Relaxed structures: SiGe

In SiGe, one Ge atom in 16 (next to 4 Si) was replaced by As or Bi. All runs used one cell of 32 atoms, in which the atoms and the lattice relaxed.

As substituting for Ge (next to 4 Si) in SiGe (Pmm2), 1 in 16, relaxed in PBE (GPAW):
{"group": "Fmm2", "cell": {"a": 15.833, "b": 15.901, "c": 11.237}, "sites": [["As", "4a", 0, 0, 0.751], ["Ge", "4a", 0, 0, 0.2511], ["Ge", "8d", 0.2499, 0, 0.7501], ["Ge", "16e", 0.1243, 0.1249, 0.0017], ["Ge", "16e", 0.1252, 0.2497, 0.3704], ["Ge", "16e", 0.1257, 0.1234, 0.5015], ["Si", "8b", 0.25, 0.25, 0.2444], ["Si", "8c", 0, 0.1265, 0.1274], ["Si", "8c", 0, 0.1284, 0.625], ["Si", "8c", 0, 0.2497, 0.2463], ["Si", "8d", 0.1252, 0, 0.3765], ["Si", "8d", 0.1263, 0, 0.8789], ["Si", "16e", 0.2498, 0.1262, 0.1266]]}

Bi substituting for Ge (next to 4 Si) in SiGe (Pmm2), 1 in 16, relaxed in PBE (GPAW):
{"group": "Fmm2", "cell": {"a": 15.954, "b": 16.01, "c": 11.324}, "sites": [["Bi", "4a", 0, 0, 0.5008], ["Ge", "4a", 0, 0, 0.0015], ["Ge", "8d", 0.2471, 0, 0.0006], ["Ge", "16e", 0.1258, 0.2495, 0.6186], ["Ge", "16e", 0.1259, 0.1261, 0.7546], ["Ge", "16e", 0.127, 0.1251, 0.2487], ["Si", "8b", 0.25, 0.25, 0.4947], ["Si", "8c", 0, 0.1246, 0.8775], ["Si", "8c", 0, 0.1383, 0.3648], ["Si", "8c", 0, 0.2468, 0.9955], ["Si", "8d", 0.1236, 0, 0.1267], ["Si", "8d", 0.1366, 0, 0.6387], ["Si", "16e", 0.2494, 0.127, 0.3783]]}
